Relaxed structures: HfTa2NbO8

A uniaxial stress strained HfTa2NbO8 along [010]. Positive strain is tensile. Indices refer to the conventional cell of the ordered crystal (Imm2). On the tetragonal axes of the simpler crystal in which Nb and Hf aren't told apart, [010] is of the type <100>. The atoms and the rest of the lattice relaxed, so that the only stress is the imposed one.

HfTa2NbO8 (Imm2), relaxed in PBEsol (SIESTA):
{"group": "Imm2", "cell": {"a": 6.795, "b": 6.898, "c": 6.08}, "sites": [["Hf", "2b", 0, 0.5, 0.74], ["Nb", "2a", 0, 0, 0.0199], ["O", "4c", 0.2037, 0.5, 0.003], ["O", "4c", 0.2052, 0.5, 0.4845], ["O", "4d", 0, 0.197, 0.7465], ["O", "4d", 0, 0.218, 0.2734], ["Ta", "2a", 0, 0, 0.4869], ["Ta", "2b", 0, 0.5, 0.2384]]}

HfTa2NbO8 (Imm2), -1% uniaxial strain along [010], relaxed in r2SCAN (VASP):
{"group": "Imm2", "cell": {"a": 6.798, "b": 6.87, "c": 6.122}, "sites": [["Hf", "2b", 0, 0.5, 0.7388], ["Nb", "2a", 0, 0, 0.0215], ["O", "4c", 0.203, 0.5, 0.0017], ["O", "4c", 0.2054, 0.5, 0.4862], ["O", "4d", 0, 0.1976, 0.746], ["O", "4d", 0, 0.2192, 0.2744], ["Ta", "2a", 0, 0, 0.4859], ["Ta", "2b", 0, 0.5, 0.2373]]}

HfTa2NbO8 (Imm2), -1% uniaxial strain along [010], relaxed in PBE (VASP):
{"group": "Imm2", "cell": {"a": 6.852, "b": 6.907, "c": 6.157}, "sites": [["Hf", "2b", 0, 0.5, 0.739], ["Nb", "2a", 0, 0, 0.0194], ["O", "4c", 0.2034, 0.5, 0.002], ["O", "4c", 0.2059, 0.5, 0.4861], ["O", "4d", 0, 0.1969, 0.7465], ["O", "4d", 0, 0.2181, 0.2743], ["Ta", "2a", 0, 0, 0.4868], ["Ta", "2b", 0, 0.5, 0.2369]]}

HfTa2NbO8 (Imm2), -1% uniaxial strain along [010], relaxed in PBEsol (SIESTA):
{"group": "Imm2", "cell": {"a": 6.787, "b": 6.83, "c": 6.115}, "sites": [["Hf", "2b", 0, 0.5, 0.7384], ["Nb", "2a", 0, 0, 0.0205], ["O", "4c", 0.2034, 0.5, 0.002], ["O", "4c", 0.2047, 0.5, 0.4844], ["O", "4d", 0, 0.1957, 0.7473], ["O", "4d", 0, 0.2174, 0.2748], ["Ta", "2a", 0, 0, 0.4881], ["Ta", "2b", 0, 0.5, 0.2361]]}

HfTa2NbO8 (Imm2), -2% uniaxial strain along [010], relaxed in r2SCAN (VASP):
{"group": "Imm2", "cell": {"a": 6.793, "b": 6.8, "c": 6.158}, "sites": [["Hf", "2b", 0, 0.5, 0.7372], ["Nb", "2a", 0, 0, 0.0217], ["O", "4c", 0.2027, 0.5, 0.0006], ["O", "4c", 0.205, 0.5, 0.4862], ["O", "4d", 0, 0.1964, 0.7466], ["O", "4d", 0, 0.2183, 0.2759], ["Ta", "2a", 0, 0, 0.4876], ["Ta", "2b", 0, 0.5, 0.2351]]}

HfTa2NbO8 (Imm2), -2% uniaxial strain along [010], relaxed in PBE (VASP):
{"group": "Imm2", "cell": {"a": 6.837, "b": 6.847, "c": 6.193}, "sites": [["Hf", "2b", 0, 0.5, 0.7625], ["Nb", "2a", 0, 0, 0.9802], ["O", "4c", 0.1957, 0, 0.2528], ["O", "4c", 0.2171, 0, 0.7245], ["O", "4d", 0, 0.2946, 0.0138], ["O", "4d", 0, 0.2968, 0.499], ["Ta", "2a", 0, 0, 0.5117], ["Ta", "2b", 0, 0.5, 0.2653]]}

HfTa2NbO8 (Imm2), -2% uniaxial strain along [010], relaxed in PBEsol (SIESTA):
{"group": "Imm2", "cell": {"a": 6.761, "b": 6.781, "c": 6.152}, "sites": [["Hf", "2b", 0, 0.5, 0.7632], ["Nb", "2a", 0, 0, 0.9789], ["O", "4c", 0.1946, 0, 0.2518], ["O", "4c", 0.2165, 0, 0.7239], ["O", "4d", 0, 0.2956, 0.0157], ["O", "4d", 0, 0.2968, 0.4992], ["Ta", "2a", 0, 0, 0.5103], ["Ta", "2b", 0, 0.5, 0.2662]]}

HfTa2NbO8 (Imm2), -3% uniaxial strain along [010], relaxed in r2SCAN (VASP):
{"group": "Imm2", "cell": {"a": 6.731, "b": 6.788, "c": 6.197}, "sites": [["Hf", "2b", 0, 0.5, 0.7643], ["Nb", "2a", 0, 0, 0.9782], ["O", "4c", 0.1951, 0, 0.2528], ["O", "4c", 0.2172, 0, 0.7228], ["O", "4d", 0, 0.2954, 0.0137], ["O", "4d", 0, 0.2976, 0.5005], ["Ta", "2a", 0, 0, 0.5106], ["Ta", "2b", 0, 0.5, 0.2671]]}

HfTa2NbO8 (Imm2), -3% uniaxial strain along [010], relaxed in PBE (VASP):
{"group": "Imm2", "cell": {"a": 6.767, "b": 6.841, "c": 6.231}, "sites": [["Hf", "2b", 0, 0.5, 0.7639], ["Nb", "2a", 0, 0, 0.9799], ["O", "4c", 0.1945, 0, 0.2521], ["O", "4c", 0.2161, 0, 0.7236], ["O", "4d", 0, 0.295, 0.0137], ["O", "4d", 0, 0.297, 0.5], ["Ta", "2a", 0, 0, 0.51], ["Ta", "2b", 0, 0.5, 0.2674]]}

HfTa2NbO8 (Imm2), -3% uniaxial strain along [010], relaxed in PBEsol (SIESTA):
{"group": "Imm2", "cell": {"a": 6.692, "b": 6.774, "c": 6.19}, "sites": [["Hf", "2b", 0, 0.5, 0.765], ["Nb", "2a", 0, 0, 0.9783], ["O", "4c", 0.1934, 0, 0.2508], ["O", "4c", 0.2155, 0, 0.7229], ["O", "4d", 0, 0.2962, 0.0159], ["O", "4d", 0, 0.297, 0.5003], ["Ta", "2a", 0, 0, 0.5085], ["Ta", "2b", 0, 0.5, 0.2685]]}

HfTa2NbO8 (Imm2), -3% uniaxial strain along [010], other dimensions held, relaxed in r2SCAN (VASP):
{"group": "Imm2", "cell": {"a": 6.731, "b": 6.804, "c": 6.089}, "sites": [["Hf", "2b", 0, 0.5, 0.7649], ["Nb", "2a", 0, 0, 0.9771], ["O", "4c", 0.1966, 0, 0.2511], ["O", "4c", 0.2183, 0, 0.723], ["O", "4d", 0, 0.2929, 0.015], ["O", "4d", 0, 0.2954, 0.5011], ["Ta", "2a", 0, 0, 0.5098], ["Ta", "2b", 0, 0.5, 0.2678]]}

HfTa2NbO8 (Imm2), -3% uniaxial strain along [010], other dimensions held, relaxed in PBE (VASP):
{"group": "Imm2", "cell": {"a": 6.767, "b": 6.858, "c": 6.124}, "sites": [["Hf", "2b", 0, 0.5, 0.7646], ["Nb", "2a", 0, 0, 0.9787], ["O", "4c", 0.196, 0, 0.2506], ["O", "4c", 0.2173, 0, 0.7235], ["O", "4d", 0, 0.2926, 0.015], ["O", "4d", 0, 0.295, 0.5006], ["Ta", "2a", 0, 0, 0.5092], ["Ta", "2b", 0, 0.5, 0.2681]]}

HfTa2NbO8 (Imm2), -3% uniaxial strain along [010], other dimensions held, relaxed in PBEsol (SIESTA):
{"group": "Imm2", "cell": {"a": 6.692, "b": 6.795, "c": 6.08}, "sites": [["Hf", "2b", 0, 0.5, 0.7659], ["Nb", "2a", 0, 0, 0.977], ["O", "4c", 0.1951, 0, 0.2493], ["O", "4c", 0.2168, 0, 0.7226], ["O", "4d", 0, 0.2936, 0.0171], ["O", "4d", 0, 0.295, 0.501], ["Ta", "2a", 0, 0, 0.5076], ["Ta", "2b", 0, 0.5, 0.2695]]}
